Relaxed structures: Cd4Hg4S7Se

Biaxial strain was applied to Cd4Hg4S7Se in the (001) plane. Positive strain is tensile. Indices refer to the conventional cell of the ordered crystal (Pm). The atoms and the rest of the lattice relaxed, so that the only stress is the imposed one.

Cd4Hg4S7Se (Pm), relaxed in RPBE (SIESTA):
{"group": "Pm", "cell": {"a": 6.902, "b": 4.294, "c": 14.781, "beta": 90.02}, "sites": [["Cd", "1a", 0.4995, 0, 0.6653], ["Cd", "1b", 0.0025, 0.5, 0.5815], ["Cd", "1b", 0.4831, 0.5, 0.9169], ["Cd", "1b", 0.4996, 0.5, 0.4171], ["Hg", "1a", 0.0006, 0, 0.3379], ["Hg", "1a", 0.503, 0, 0.1673], ["Hg", "1a", 0.9989, 0, 0.8243], ["Hg", "1b", 0.0006, 0.5, 0.0898], ["S", "1a", 0.3783, 0, 0.8312], ["S", "1a", 0.3804, 0, 0.3353], ["S", "1a", 0.8763, 0, 0.6595], ["S", "1a", 0.882, 0, 0.1708], ["S", "1b", 0.3784, 0.5, 0.5836], ["S", "1b", 0.3802, 0.5, 0.0856], ["S", "1b", 0.8768, 0.5, 0.417], ["Se", "1b", 0.8757, 0.5, 0.917]]}

Cd4Hg4S7Se (Pm), -0.5% biaxial strain in the (001) plane, relaxed in PBEsol (Quantum ESPRESSO):
{"group": "Pm", "cell": {"a": 6.761, "b": 4.149, "c": 14.514, "beta": 90.02}, "sites": [["Cd", "1a", 0.5007, 0, 0.3353], ["Cd", "1b", 0.0043, 0.5, 0.4181], ["Cd", "1b", 0.4822, 0.5, 0.0843], ["Cd", "1b", 0.5007, 0.5, 0.5826], ["Hg", "1a", 0.0011, 0, 0.1751], ["Hg", "1a", 0.0041, 0, 0.6628], ["Hg", "1a", 0.5015, 0, 0.8322], ["Hg", "1b", 0.0029, 0.5, 0.9099], ["S", "1a", 0.3779, 0, 0.1707], ["S", "1a", 0.3811, 0, 0.6654], ["S", "1a", 0.8756, 0, 0.3391], ["S", "1a", 0.8788, 0, 0.8278], ["S", "1b", 0.3782, 0.5, 0.4176], ["S", "1b", 0.3794, 0.5, 0.9166], ["S", "1b", 0.8757, 0.5, 0.5812], ["Se", "1b", 0.8719, 0.5, 0.0813]]}

Cd4Hg4S7Se (Pm), -0.5% biaxial strain in the (001) plane, relaxed in RPBE (SIESTA):
{"group": "Pm", "cell": {"a": 6.867, "b": 4.272, "c": 14.862, "beta": 90.01}, "sites": [["Cd", "1a", 0.4986, 0, 0.6652], ["Cd", "1b", 0.0018, 0.5, 0.5816], ["Cd", "1b", 0.4827, 0.5, 0.9166], ["Cd", "1b", 0.499, 0.5, 0.4169], ["Hg", "1a", 0.5024, 0, 0.1673], ["Hg", "1a", 0.9977, 0, 0.8245], ["Hg", "1a", 0, 0, 0.3379], ["Hg", "1b", 0.0007, 0.5, 0.09], ["S", "1a", 0.3787, 0, 0.8304], ["S", "1a", 0.3811, 0, 0.3345], ["S", "1a", 0.8766, 0, 0.6604], ["S", "1a", 0.8828, 0, 0.1716], ["S", "1b", 0.3789, 0.5, 0.5827], ["S", "1b", 0.3812, 0.5, 0.0846], ["S", "1b", 0.8773, 0.5, 0.4178], ["Se", "1b", 0.8765, 0.5, 0.918]]}

Cd4Hg4S7Se (Pm), +0.5% biaxial strain in the (001) plane, relaxed in PBEsol (Quantum ESPRESSO):
{"group": "Pm", "cell": {"a": 6.829, "b": 4.191, "c": 14.347, "beta": 90.01}, "sites": [["Cd", "1a", 0.5022, 0, 0.3353], ["Cd", "1b", 0.0052, 0.5, 0.4181], ["Cd", "1b", 0.4828, 0.5, 0.084], ["Cd", "1b", 0.502, 0.5, 0.5825], ["Hg", "1a", 0.0029, 0, 0.1749], ["Hg", "1a", 0.0057, 0, 0.6626], ["Hg", "1a", 0.5035, 0, 0.8323], ["Hg", "1b", 0.0038, 0.5, 0.9102], ["S", "1a", 0.3765, 0, 0.1691], ["S", "1a", 0.3799, 0, 0.6637], ["S", "1a", 0.8745, 0, 0.3408], ["S", "1a", 0.8778, 0, 0.8295], ["S", "1b", 0.3767, 0.5, 0.4159], ["S", "1b", 0.3778, 0.5, 0.9147], ["S", "1b", 0.8746, 0.5, 0.583], ["Se", "1b", 0.8701, 0.5, 0.0832]]}

Cd4Hg4S7Se (Pm), +0.5% biaxial strain in the (001) plane, relaxed in RPBE (SIESTA):
{"group": "Pm", "cell": {"a": 6.936, "b": 4.315, "c": 14.699, "beta": 90.03}, "sites": [["Cd", "1a", 0.4999, 0, 0.6654], ["Cd", "1b", 0.0031, 0.5, 0.5814], ["Cd", "1b", 0.4835, 0.5, 0.917], ["Cd", "1b", 0.5003, 0.5, 0.4171], ["Hg", "1a", 0.0016, 0, 0.338], ["Hg", "1a", 0.5037, 0, 0.1673], ["Hg", "1a", 0.9997, 0, 0.8242], ["Hg", "1b", 0.0009, 0.5, 0.0899], ["S", "1a", 0.3775, 0, 0.832], ["S", "1a", 0.38, 0, 0.3362], ["S", "1a", 0.8757, 0, 0.6586], ["S", "1a", 0.8814, 0, 0.1701], ["S", "1b", 0.3777, 0.5, 0.5844], ["S", "1b", 0.3794, 0.5, 0.0864], ["S", "1b", 0.8764, 0.5, 0.4161], ["Se", "1b", 0.8751, 0.5, 0.9161]]}

Cd4Hg4S7Se (Pm), +1% biaxial strain in the (001) plane, relaxed in PBEsol (Quantum ESPRESSO):
{"group": "Pm", "cell": {"a": 6.863, "b": 4.211, "c": 14.264, "beta": 90.01}, "sites": [["Cd", "1a", 0.5027, 0, 0.3353], ["Cd", "1b", 0.0055, 0.5, 0.4182], ["Cd", "1b", 0.4833, 0.5, 0.0839], ["Cd", "1b", 0.5025, 0.5, 0.5825], ["Hg", "1a", 0.0037, 0, 0.1749], ["Hg", "1a", 0.0065, 0, 0.6626], ["Hg", "1a", 0.5044, 0, 0.8323], ["Hg", "1b", 0.0044, 0.5, 0.9103], ["S", "1a", 0.3758, 0, 0.1683], ["S", "1a", 0.3793, 0, 0.6628], ["S", "1a", 0.8739, 0, 0.3417], ["S", "1a", 0.8774, 0, 0.8304], ["S", "1b", 0.376, 0.5, 0.415], ["S", "1b", 0.3772, 0.5, 0.9138], ["S", "1b", 0.874, 0.5, 0.584], ["Se", "1b", 0.8694, 0.5, 0.0841]]}

Cd4Hg4S7Se (Pm), +1% biaxial strain in the (001) plane, relaxed in RPBE (SIESTA):
{"group": "Pm", "cell": {"a": 6.971, "b": 4.337, "c": 14.618, "beta": 90.03}, "sites": [["Cd", "1a", 0.5006, 0, 0.6655], ["Cd", "1b", 0.0034, 0.5, 0.5812], ["Cd", "1b", 0.4841, 0.5, 0.9171], ["Cd", "1b", 0.5008, 0.5, 0.4173], ["Hg", "1a", 0.0003, 0, 0.8241], ["Hg", "1a", 0.0024, 0, 0.338], ["Hg", "1a", 0.5044, 0, 0.1673], ["Hg", "1b", 0.0018, 0.5, 0.0899], ["S", "1a", 0.3767, 0, 0.8327], ["S", "1a", 0.3794, 0, 0.337], ["S", "1a", 0.8751, 0, 0.6576], ["S", "1a", 0.8808, 0, 0.1693], ["S", "1b", 0.377, 0.5, 0.5853], ["S", "1b", 0.3789, 0.5, 0.0872], ["S", "1b", 0.8758, 0.5, 0.4152], ["Se", "1b", 0.8745, 0.5, 0.9153]]}

Cd4Hg4S7Se (Pm), +1% biaxial strain in the (001) plane, other dimensions held, relaxed in PBEsol (Quantum ESPRESSO):
{"group": "Pm", "cell": {"a": 6.863, "b": 4.211, "c": 14.43, "beta": 90.02}, "sites": [["Cd", "1a", 0.5023, 0, 0.3354], ["Cd", "1b", 0.0049, 0.5, 0.4183], ["Cd", "1b", 0.4835, 0.5, 0.084], ["Cd", "1b", 0.5017, 0.5, 0.5826], ["Hg", "1a", 0.0032, 0, 0.1748], ["Hg", "1a", 0.0048, 0, 0.6629], ["Hg", "1a", 0.5028, 0, 0.832], ["Hg", "1b", 0.004, 0.5, 0.9101], ["S", "1a", 0.3769, 0, 0.1692], ["S", "1a", 0.3794, 0, 0.6637], ["S", "1a", 0.8749, 0, 0.3406], ["S", "1a", 0.8776, 0, 0.8296], ["S", "1b", 0.3767, 0.5, 0.416], ["S", "1b", 0.3779, 0.5, 0.9148], ["S", "1b", 0.8745, 0.5, 0.583], ["Se", "1b", 0.8709, 0.5, 0.0831]]}

Cd4Hg4S7Se (Pm), +1% biaxial strain in the (001) plane, other dimensions held, relaxed in RPBE (SIESTA):
{"group": "Pm", "cell": {"a": 6.971, "b": 4.337, "c": 14.781, "beta": 90.02}, "sites": [["Cd", "1a", 0.4999, 0, 0.6654], ["Cd", "1b", 0.0024, 0.5, 0.5813], ["Cd", "1b", 0.4837, 0.5, 0.917], ["Cd", "1b", 0.5003, 0.5, 0.4172], ["Hg", "1a", 0.0015, 0, 0.3377], ["Hg", "1a", 0.5036, 0, 0.1674], ["Hg", "1a", 0.9997, 0, 0.8245], ["Hg", "1b", 0.0014, 0.5, 0.0898], ["S", "1a", 0.3775, 0, 0.8319], ["S", "1a", 0.3799, 0, 0.336], ["S", "1a", 0.8758, 0, 0.659], ["S", "1a", 0.8813, 0, 0.17], ["S", "1b", 0.3774, 0.5, 0.5843], ["S", "1b", 0.3796, 0.5, 0.0864], ["S", "1b", 0.8765, 0.5, 0.416], ["Se", "1b", 0.8753, 0.5, 0.9162]]}
